Relaxed structures: CaFe2Si2

In CaFe2Si2, one Si atom in 10 was replaced by Al or Ge. All runs used one cell of 25 atoms, in which the atoms and the lattice relaxed.

CaFe2Si2 (I4/mmm), spin-polarized, relaxed in r2SCAN:
{"group": "I4/mmm", "cell": {"a": 3.853, "c": 10.509}, "sites": [["Ca", "2a", 0, 0, 0], ["Fe", "4d", 0, 0.5, 0.25], ["Si", "4e", 0, 0, 0.3812]]}

CaFe2Si2 (I4/mmm), spin-polarized, relaxed in r2SCAN+rVV10:
{"group": "I4/mmm", "cell": {"a": 3.838, "c": 10.492}, "sites": [["Ca", "2a", 0, 0, 0], ["Fe", "4d", 0, 0.5, 0.25], ["Si", "4e", 0, 0, 0.3815]]}

Al substituting for Si in CaFe2Si2 (I4/mmm), 1 in 10, spin-polarized, relaxed in r2SCAN:
{"group": "I4", "cell": {"a": 8.601, "c": 10.622}, "sites": [["Al", "2a", 0, 0, 0.8213], ["Ca", "2a", 0, 0, 0.1986], ["Ca", "8c", 0.1004, 0.6986, 0.6989], ["Fe", "4b", 0, 0.5, 0.4503], ["Fe", "8c", 0.0992, 0.2017, 0.4478], ["Fe", "8c", 0.1029, 0.2065, 0.9543], ["Si", "2a", 0, 0, 0.5763], ["Si", "8c", 0.1011, 0.6989, 0.0821], ["Si", "8c", 0.1014, 0.6992, 0.3177]]}

Al substituting for Si in CaFe2Si2 (I4/mmm), 1 in 10, spin-polarized, relaxed in PBEsol:
{"group": "I4", "cell": {"a": 8.677, "c": 9.98}, "sites": [["Al", "2a", 0, 0, 0.8265], ["Ca", "2a", 0, 0, 0.1994], ["Ca", "8c", 0.1005, 0.698, 0.6993], ["Fe", "4b", 0, 0.5, 0.4506], ["Fe", "8c", 0.1012, 0.202, 0.4482], ["Fe", "8c", 0.102, 0.2051, 0.9544], ["Si", "2a", 0, 0, 0.5609], ["Si", "8c", 0.0997, 0.7001, 0.3308], ["Si", "8c", 0.1008, 0.6989, 0.0703]]}

Al substituting for Si in CaFe2Si2 (I4/mmm), 1 in 10, spin-polarized, relaxed in r2SCAN+rVV10:
{"group": "I4", "cell": {"a": 8.564, "c": 10.606}, "sites": [["Al", "2a", 0, 0, 0.8208], ["Ca", "2a", 0, 0, 0.1986], ["Ca", "8c", 0.1004, 0.6986, 0.6989], ["Fe", "4b", 0, 0.5, 0.4503], ["Fe", "8c", 0.099, 0.2017, 0.4478], ["Fe", "8c", 0.1028, 0.2062, 0.9543], ["Si", "2a", 0, 0, 0.5766], ["Si", "8c", 0.1011, 0.6988, 0.0823], ["Si", "8c", 0.1015, 0.6991, 0.3175]]}

Ge substituting for Si in CaFe2Si2 (I4/mmm), 1 in 10, spin-polarized, relaxed in r2SCAN:
{"group": "I4", "cell": {"a": 8.633, "c": 10.549}, "sites": [["Ca", "2a", 0, 0, 0.2001], ["Ca", "8c", 0.1, 0.7003, 0.6996], ["Fe", "4b", 0, 0.5, 0.4503], ["Fe", "8c", 0.1007, 0.202, 0.449], ["Fe", "8c", 0.1019, 0.2038, 0.9524], ["Ge", "2a", 0, 0, 0.8167], ["Si", "2a", 0, 0, 0.5747], ["Si", "8c", 0.0994, 0.7, 0.3186], ["Si", "8c", 0.0998, 0.6997, 0.0822]]}

Ge substituting for Si in CaFe2Si2 (I4/mmm), 1 in 10, spin-polarized, relaxed in PBEsol:
{"group": "I4", "cell": {"a": 8.681, "c": 9.91}, "sites": [["Ca", "2a", 0, 0, 0.2021], ["Ca", "8c", 0.1001, 0.6995, 0.6993], ["Fe", "4b", 0, 0.5, 0.451], ["Fe", "8c", 0.1005, 0.2013, 0.9521], ["Fe", "8c", 0.1016, 0.2022, 0.4493], ["Ge", "2a", 0, 0, 0.8238], ["Si", "2a", 0, 0, 0.5595], ["Si", "8c", 0.0996, 0.6997, 0.3327], ["Si", "8c", 0.0999, 0.6999, 0.0697]]}

Ge substituting for Si in CaFe2Si2 (I4/mmm), 1 in 10, spin-polarized, relaxed in r2SCAN+rVV10:
{"group": "I4", "cell": {"a": 8.596, "c": 10.533}, "sites": [["Ca", "2a", 0, 0, 0.2001], ["Ca", "8c", 0.1, 0.7003, 0.6996], ["Fe", "4b", 0, 0.5, 0.4503], ["Fe", "8c", 0.1005, 0.202, 0.4491], ["Fe", "8c", 0.1019, 0.2036, 0.9524], ["Ge", "2a", 0, 0, 0.8162], ["Si", "2a", 0, 0, 0.5753], ["Si", "8c", 0.0994, 0.7, 0.3184], ["Si", "8c", 0.0998, 0.6996, 0.0824]]}
